Relaxed structures: FeP2

Biaxial strain was applied to FeP2 in the (001) plane. Positive strain is tensile. The atoms and the rest of the lattice relaxed, so that the only stress is the imposed one.

FeP2 (Pnnm), +1.5% biaxial strain in the (001) plane, relaxed in PBEsol (VASP):
{"group": "Pnnm", "cell": {"a": 4.996, "b": 5.668, "c": 2.667}, "sites": [["Fe", "2a", 0, 0, 0], ["P", "4g", 0.1711, 0.367, 0]]}

FeP2 (Pnnm), +3% biaxial strain in the (001) plane, relaxed in PBEsol (VASP):
{"group": "Pnnm", "cell": {"a": 5.07, "b": 5.752, "c": 2.651}, "sites": [["Fe", "2a", 0, 0, 0], ["P", "4g", 0.1712, 0.3674, 0]]}

FeP2 (Pnnm), +4.5% biaxial strain in the (001) plane, relaxed in PBEsol (VASP):
{"group": "Pnnm", "cell": {"a": 5.144, "b": 5.836, "c": 2.637}, "sites": [["Fe", "2a", 0, 0, 0], ["P", "4g", 0.1715, 0.3678, 0]]}

FeP2 (Pnnm), +4.5% biaxial strain in the (001) plane, other dimensions held, relaxed in PBEsol (VASP):
{"group": "Pnnm", "cell": {"a": 5.144, "b": 5.836, "c": 2.684}, "sites": [["Fe", "2a", 0, 0, 0], ["P", "4g", 0.1721, 0.3681, 0]]}
